Relaxed structures: Au2Pb

One point defect at a time was put into Au2Pb: Au vacancy; Pb vacancy; Pb interstitial. The perfect cell has 24 atoms. Its lattice was held, and the atoms relaxed.

Au2Pb (Fd-3m), relaxed in PBE (GPAW):
{"group": "Fd-3m", "origin": 2, "cell": {"a": 8.13}, "sites": [["Au", "16d", 0, 0, 0.5], ["Pb", "8a", 0.125, 0.125, 0.125]]}

A neutral Au vacancy in Au2Pb (Fd-3m), 24-atom cell, relaxed in PBE (GPAW):
{"group": "R-3m", "cell": {"a": 11.498, "c": 14.082}, "sites": [["Au", "9d", 0, 0.5, 0.5], ["Au", "18f", 0, 0.2502, 0], ["Au", "18h", 0.0819, 0.1638, 0.6628], ["Pb", "6c", 0, 0, 0.1299], ["Pb", "18h", 0.0062, 0.5031, 0.1266]]}

A neutral Pb vacancy in Au2Pb (Fd-3m), 24-atom cell, relaxed in PBE (GPAW):
{"group": "P-43m", "cell": {"a": 8.13}, "sites": [["Au", "4e", 0.3774, 0.3774, 0.6226], ["Au", "12i", 0.1292, 0.1292, 0.6199], ["Pb", "3c", 0, 0.5, 0.5], ["Pb", "4e", 0.2179, 0.2179, 0.2179]]}
